Relaxed structures: GaAl5N3P3

In GaAl5N3P3, one N atom in 9 (site 3 of 3) was replaced by C, O or S. All runs used one cell of 36 atoms, in which the atoms and the lattice relaxed.

C substituting for N (site 3 of 3) in GaAl5N3P3 (Cm), 1 in 9, relaxed in PBEsol (VASP):
36
Lattice="4.7356 6.6498 0.059 -7.4829 3.2636 -0.059 -2.3317 -0.6462 8.1839" pbc="T T T"
P 0.648 1.986 0.487
P -0.2 5.282 0.465
P -1.169 8.544 0.487
Al -2.501 1.096 1.743
Al -4.328 7.686 1.743
Al -6.693 3.482 1.84
Al -3.432 4.386 1.764
Al -0.165 3.539 1.914
Al -1.067 6.794 1.914
P -2.066 2.989 2.989
P -2.98 6.287 2.989
P 3.596 6.334 3.015
P -5.129 3.916 3.417
P 1.451 3.95 3.445
P 0.53 7.273 3.445
Ga -5.045 2.159 4.841
Ga -5.961 5.466 4.841
Ga 0.618 5.509 4.867
Al -8.286 3.041 5.34
Al -1.726 3.073 5.383
Al -2.645 6.39 5.383
N -0.292 1.722 5.747
N -2.112 8.286 5.747
N -1.176 5.011 5.752
N -3.5 2.572 6.135
N -4.424 5.907 6.135
N 2.122 5.925 6.215
Al -3.294 0.878 7.091
Al -4.208 4.171 7.094
Al -5.12 7.465 7.091
Al -6.261 1.827 7.521
Al -7.175 5.125 7.521
Al -0.576 5.178 7.57
C -5.878 3.708 8.004
N 0.705 3.769 8.058
N -0.203 7.044 8.058

O substituting for N (site 3 of 3) in GaAl5N3P3 (Cm), 1 in 9, relaxed in PBEsol (VASP):
36
Lattice="4.6451 6.7178 -0.0054 -7.4404 3.3685 0.0054 -2.3858 -0.6612 8.1655" pbc="T T T"
P 0.732 1.987 0.526
P -0.253 5.36 0.486
P -1.145 8.76 0.526
Al -2.536 1.108 1.782
Al -3.575 4.44 1.776
Al -4.399 7.831 1.782
Al -0.162 3.579 1.886
Al -1.092 6.934 1.886
Al -6.613 3.598 1.969
P -2.108 3.06 2.886
P -3.028 6.377 2.886
P 3.503 6.401 2.902
P 1.378 4.004 3.482
P 0.448 7.363 3.482
P -5.086 4.021 3.582
Ga -5.109 2.185 4.843
Ga -6.051 5.583 4.843
Ga 0.471 5.561 4.815
Al -8.33 3.122 5.344
Al -1.821 3.112 5.315
Al -2.754 6.481 5.315
N -0.388 1.709 5.72
N -1.317 5.065 5.705
N -2.248 8.421 5.72
N -3.567 2.611 6.182
N -4.509 6.011 6.182
N 2.003 5.986 6.168
Al -4.216 4.262 7.014
Al -3.296 0.879 7.098
Al -5.168 7.636 7.098
Al -6.254 1.793 7.51
Al -0.698 5.237 7.508
Al -7.234 5.33 7.51
O -5.873 3.803 7.885
N 0.607 3.814 7.988
N -0.311 7.129 7.988

S substituting for N (site 3 of 3) in GaAl5N3P3 (Cm), 1 in 9, spin-polarized, relaxed in PBEsol (VASP):
36
Lattice="4.7653 6.7966 0.0415 -7.5839 3.3742 -0.0415 -2.3789 -0.6593 8.2089" pbc="T T T"
P 0.626 2.04 0.507
P -0.171 5.428 0.505
P -1.232 8.744 0.507
Al -2.581 1.055 1.76
Al -6.777 3.598 1.826
Al -4.489 7.938 1.76
Al -0.136 3.649 1.928
Al -1.057 6.972 1.928
Al -3.528 4.498 2.3
P -2.03 2.965 2.945
P 3.634 6.483 2.95
P -3.033 6.584 2.945
P 1.448 4.06 3.499
P 0.513 7.436 3.499
P -5.378 3.986 3.579
Ga -5.118 2.165 4.881
Ga 0.59 5.639 4.874
Ga -6.092 5.68 4.881
Al -8.424 3.141 5.328
Al -1.768 3.145 5.312
Al -2.716 6.564 5.312
N -0.348 1.783 5.74
N -1.302 5.115 5.73
N -2.199 8.464 5.74
N -3.528 2.656 6.143
N -4.476 6.077 6.143
N 2.159 6.074 6.218
Al -4.003 4.367 6.955
Al -3.34 0.894 7.069
Al -5.222 7.685 7.069
Al -6.425 1.555 7.496
Al -0.627 5.302 7.525
Al -7.527 5.53 7.496
N 0.672 3.907 8.031
N -0.231 7.167 8.031
S -5.973 3.821 8.128
